Computed properties of Ga5AlN2P4 (Cm)

The starting structure is that of GaP (P6_3mc), with 1/6 of the Ga replaced by Al and 1/3 of the P replaced by N in one ordered arrangement.

Method
PBEsol: plane-wave DFT (VASP), gave the structure
HSE06@PBE: hybrid DFT (GPAW), at the PBEsol geometry
MACE-MPA-0: machine-learned potential, relaxed for itself

Computing times, on virtual CPUs of a shared server
Method | k-points | One run
PBEsol (VASP) | 7×7×3 | not given
HSE06@PBE (GPAW) | 4×4×2 | 5.9 min on 4 CPUs
MACE-MPA-0 | n/a | under 1 s on 1 CPU
One run is the wall time to compute the 12-atom cell from scratch, at fixed geometry with those k-points, plus any analysis of its bands, orbitals and charges, which differs between methods.

The formation energy's elemental references include orthorhombic P.

Structure
The crystal is monoclinic, Cm (No. 8), with a = 13.551 Å, b = 3.620 Å, c = 8.568 Å, β = 105.8°. Its sites are N 2a (0.2657, 0, 0.389), 2a (0.3179, 0, 0.022); Al 2a (0.0550, 0, 0.622); P 2a (0.9790, 0, 0.343), 2a (0.9212, 0, 0.742), 2a (0.6637, 0, 0.674), 2a (0.6035, 0, 0.072); Ga 2a (0.3698, 0, 0.262), 2a (0.1260, 0, 0.242), 2a (0.7789, 0, 0.513), 2a (0.7423, 0, 0.954), 2a (0.4290, 0, 0.913). Al has 4 P at 2.30 to 2.33 Å.

Properties
Property | PBEsol | HSE06@PBE | MACE-MPA-0
Band gap (eV) | 0.27 | 1.09 | n/a
Formation energy (eV/atom) | −0.349 | n/a | −0.336
Volume per atom (Å³) | 16.85 | n/a | 17.51
Bulk modulus (GPa) | n/a | n/a | 77

The PBEsol gap is so narrow that the bands may be crossed or inverted.

Stability
At 0 K, MACE-MPA-0 finds no imaginary vibration in a supercell of 24 atoms.